Relaxed structures: Ca4Pd2Au

One point defect at a time was put into Ca4Pd2Au: Pd vacancy; Au-on-Pd antisite. The perfect cell has 28 atoms. Its lattice was held, and the atoms relaxed.

A neutral Pd vacancy in Ca4Pd2Au (R-3m), 28-atom cell, relaxed in r2SCAN:
{"group": "R3m", "cell": {"a": 10.01, "c": 24.49}, "sites": [["Au", "3a", 0, 0, 0.4993], ["Au", "9b", 0.0018, 0.5009, 0.4994], ["Ca", "3a", 0, 0, 0.1285], ["Ca", "3a", 0, 0, 0.375], ["Ca", "3a", 0, 0, 0.6255], ["Ca", "3a", 0, 0, 0.88], ["Ca", "9b", 0.1682, 0.3364, 0.2095], ["Ca", "9b", 0.1684, 0.3369, 0.4565], ["Ca", "9b", 0.1708, 0.3416, 0.9581], ["Ca", "9b", 0.1791, 0.3583, 0.7059], ["Pd", "3a", 0, 0, 0.2494], ["Pd", "9b", 0.001, 0.5005, 0.2489], ["Pd", "9b", 0.1671, 0.3342, 0.085]]}

A neutral Pd vacancy in Ca4Pd2Au (R-3m), 28-atom cell, relaxed in PBEsol:
{"group": "R3m", "cell": {"a": 9.916, "c": 24.196}, "sites": [["Au", "3a", 0, 0, 0.4993], ["Au", "9b", 0.0008, 0.5004, 0.4997], ["Ca", "3a", 0, 0, 0.1279], ["Ca", "3a", 0, 0, 0.3749], ["Ca", "3a", 0, 0, 0.6256], ["Ca", "3a", 0, 0, 0.88], ["Ca", "9b", 0.168, 0.3361, 0.2098], ["Ca", "9b", 0.1686, 0.3371, 0.4563], ["Ca", "9b", 0.1707, 0.3414, 0.9583], ["Ca", "9b", 0.179, 0.358, 0.7058], ["Pd", "3a", 0, 0, 0.2488], ["Pd", "9b", 0.001, 0.5005, 0.2482], ["Pd", "9b", 0.1672, 0.3344, 0.0857]]}

A neutral Au-on-Pd antisite in Ca4Pd2Au (R-3m), 28-atom cell, relaxed in r2SCAN:
{"group": "R3m", "cell": {"a": 10.01, "c": 24.49}, "sites": [["Au", "3a", 0, 0, 0.4995], ["Au", "3a", 0, 0, 0.7484], ["Au", "9b", 0.1672, 0.3345, 0.8338], ["Ca", "3a", 0, 0, 0.1245], ["Ca", "3a", 0, 0, 0.374], ["Ca", "3a", 0, 0, 0.6243], ["Ca", "3a", 0, 0, 0.8778], ["Ca", "9b", 0.0018, 0.5009, 0.124], ["Ca", "9b", 0.1667, 0.3334, 0.21], ["Ca", "9b", 0.1679, 0.3357, 0.9593], ["Ca", "9b", 0.1698, 0.3395, 0.7069], ["Pd", "3a", 0, 0, 0.2486], ["Pd", "9b", 0.0001, 0.5, 0.7518], ["Pd", "9b", 0.1671, 0.3343, 0.5819]]}

A neutral Au-on-Pd antisite in Ca4Pd2Au (R-3m), 28-atom cell, relaxed in PBEsol:
{"group": "R3m", "cell": {"a": 9.916, "c": 24.196}, "sites": [["Au", "3a", 0, 0, 0.4996], ["Au", "3a", 0, 0, 0.7495], ["Au", "9b", 0.1671, 0.3342, 0.8337], ["Ca", "3a", 0, 0, 0.1243], ["Ca", "3a", 0, 0, 0.3739], ["Ca", "3a", 0, 0, 0.6246], ["Ca", "3a", 0, 0, 0.8782], ["Ca", "9b", 0.002, 0.501, 0.1238], ["Ca", "9b", 0.1667, 0.3333, 0.2102], ["Ca", "9b", 0.1679, 0.3357, 0.9594], ["Ca", "9b", 0.1698, 0.3396, 0.7067], ["Pd", "3a", 0, 0, 0.2479], ["Pd", "9b", 0.0001, 0.5, 0.7524], ["Pd", "9b", 0.1671, 0.3341, 0.5812]]}
